Tetragonal VZnHgGa from first principles

VZnHgGa was modelled from VZn2Ga (P4/mmm) by replacing 50% of the Zn by Hg in an ordered pattern, then rearranging the Hg and Zn atoms into a pattern of space group I4/mmm.

The geometry is from r2SCAN (our DFT code, 500 eV cutoff) under symmetry constraints. Single-point runs followed with the hybrid HSE06 (our DFT code). Values from PBEsol (our DFT code) and the machine-learned potential PET-OMat-S follow a separate relaxation.

Computing times, on virtual CPUs of a shared AMD EPYC server
Method | k-points | One run
r2SCAN (our DFT code) | 5×5×5 | 68 s on 1 CPU
r2SCAN (VASP) | 5×5×5 | not given
PBEsol (our DFT code) | 5×5×5 | 37 s on 1 CPU
r2SCAN+rVV10 (our DFT code) | 5×5×5 | 46 s on 6 CPUs
HSE06 (our DFT code) | 5×5×5 | 76 s on 8 CPUs
HISS (our DFT code) | 5×5×5 | 70 s on 8 CPUs
PET-OMat-S | n/a | under 1 s on 1 CPU
One run is the wall time to compute the 16-atom cell from scratch, at fixed geometry with those k-points, plus any analysis of its bands, orbitals and charges, which differs between methods.

HSE06 tends to make a metal's bands too wide and its moments too large, so a GGA is often nearer to measurement. The density of states is a broadened average over interpolated bands, and can be 20% or more from the value at the Fermi level itself.

Tetragonal, I4/mmm (No. 139), with a = 7.795 Å, c = 8.263 Å
V 4e (0, 0, 0.265), 4d (0, 1/2, 1/4)
Hg 8i (0, 0.261, 0)
Zn 8j (0, 0.239, 1/2)
Ga 8f (1/4, 1/4, 1/4)

Property | r2SCAN | HSE06 | PBEsol | PET-OMat-S
Formation energy (eV/atom) | 0.083 | n/a | 0.033 | 0.098
Volume per atom (Å³) | 15.69 | n/a | 15.40 | 16.35
Bulk modulus (GPa) | n/a | n/a | 127 | 106
Density of states within 0.4 eV of E_F (states/eV per atom) | 0.44 | 0.26 | 0.60 | n/a
Shear modulus (GPa) | n/a | n/a | 56 | 37
Debye temperature from elasticity (K) | n/a | n/a | 311 | 257

It has no band gap in r2SCAN, and the states at the Fermi level are mainly V d. It has none in HSE06 or HISS either.

At 0 K, PBEsol finds no imaginary vibration at the zone centre. In r2SCAN another ordering, of space group Pmmm, lies 3 meV/atom lower.